Relaxed structures: WPt2Cu

One point defect at a time was put into WPt2Cu: W-on-Cu antisite; Cu-on-Pt antisite; O interstitial. The perfect cell has 32 atoms. Its lattice was held, and the atoms relaxed.

A neutral W-on-Cu antisite in WPt2Cu (P4/mmm), 32-atom cell, relaxed in r2SCAN (VASP):
{"group": "I4/mmm", "cell": {"a": 7.865, "c": 14.91}, "sites": [["Cu", "2b", 0, 0, 0.5], ["Cu", "4c", 0, 0.5, 0], ["Cu", "8h", 0.2493, 0.2493, 0.5], ["Pt", "16n", 0, 0.2485, 0.1209], ["Pt", "16n", 0, 0.2508, 0.3785], ["W", "2a", 0, 0, 0], ["W", "4d", 0, 0.5, 0.25], ["W", "4e", 0, 0, 0.2526], ["W", "8f", 0.25, 0.25, 0.25]]}

A neutral W-on-Cu antisite in WPt2Cu (P4/mmm), 32-atom cell, relaxed in PBEsol (Quantum ESPRESSO):
{"group": "I4/mmm", "cell": {"a": 7.809, "c": 14.835}, "sites": [["Cu", "2b", 0, 0, 0.5], ["Cu", "4c", 0, 0.5, 0], ["Cu", "8h", 0.2497, 0.2497, 0], ["Pt", "16n", 0, 0.2487, 0.1211], ["Pt", "16n", 0, 0.2507, 0.3785], ["W", "2a", 0, 0, 0], ["W", "4d", 0, 0.5, 0.25], ["W", "4e", 0, 0, 0.2526], ["W", "8f", 0.25, 0.25, 0.25]]}

A neutral Cu-on-Pt antisite in WPt2Cu (P4/mmm), 32-atom cell, relaxed in r2SCAN (VASP):
{"group": "I4mm", "cell": {"a": 7.865, "c": 14.91}, "sites": [["Cu", "2a", 0, 0, 0.1333], ["Cu", "8d", 0, 0.2482, 0.2491], ["Cu", "8d", 0, 0.254, 0.7494], ["Pt", "2a", 0, 0, 0.3713], ["Pt", "2a", 0, 0, 0.6305], ["Pt", "2a", 0, 0, 0.8668], ["Pt", "4b", 0, 0.5, 0.1263], ["Pt", "4b", 0, 0.5, 0.3739], ["Pt", "8c", 0.2457, 0.2457, 0.1285], ["Pt", "8c", 0.2495, 0.2495, 0.3715], ["W", "8d", 0, 0.2431, 0.0001], ["W", "8d", 0, 0.2456, 0.5008]]}

A neutral Cu-on-Pt antisite in WPt2Cu (P4/mmm), 32-atom cell, relaxed in PBEsol (Quantum ESPRESSO):
{"group": "I4mm", "cell": {"a": 7.809, "c": 14.835}, "sites": [["Cu", "2a", 0, 0, 0.131], ["Cu", "8d", 0, 0.2467, 0.249], ["Cu", "8d", 0, 0.2519, 0.7496], ["Pt", "2a", 0, 0, 0.3726], ["Pt", "2a", 0, 0, 0.6289], ["Pt", "2a", 0, 0, 0.869], ["Pt", "4b", 0, 0.5, 0.1276], ["Pt", "4b", 0, 0.5, 0.3726], ["Pt", "8c", 0.2462, 0.2462, 0.1286], ["Pt", "8c", 0.2495, 0.2495, 0.3715], ["W", "8d", 0, 0.2468, 0.0001], ["W", "8d", 0, 0.2489, 0.5007]]}

A neutral O interstitial in WPt2Cu (P4/mmm), 32-atom cell, relaxed in r2SCAN (VASP):
{"group": "I4/mmm", "cell": {"a": 7.865, "c": 14.91}, "sites": [["Cu", "8i", 0, 0.2659, 0], ["Cu", "8j", 0, 0.2475, 0.5], ["O", "2a", 0, 0, 0], ["Pt", "4e", 0, 0, 0.1373], ["Pt", "4e", 0, 0, 0.3784], ["Pt", "8g", 0, 0.5, 0.1217], ["Pt", "16m", 0.2484, 0.2484, 0.122], ["W", "16n", 0, 0.2556, 0.2524]]}

A neutral O interstitial in WPt2Cu (P4/mmm), 32-atom cell, relaxed in PBEsol (Quantum ESPRESSO):
{"group": "I4/mmm", "cell": {"a": 7.809, "c": 14.835}, "sites": [["Cu", "8i", 0, 0.2667, 0], ["Cu", "8j", 0, 0.2485, 0.5], ["O", "2a", 0, 0, 0], ["Pt", "4e", 0, 0, 0.1365], ["Pt", "4e", 0, 0, 0.3792], ["Pt", "8g", 0, 0.5, 0.1225], ["Pt", "16m", 0.2482, 0.2482, 0.1219], ["W", "16n", 0, 0.2534, 0.2526]]}
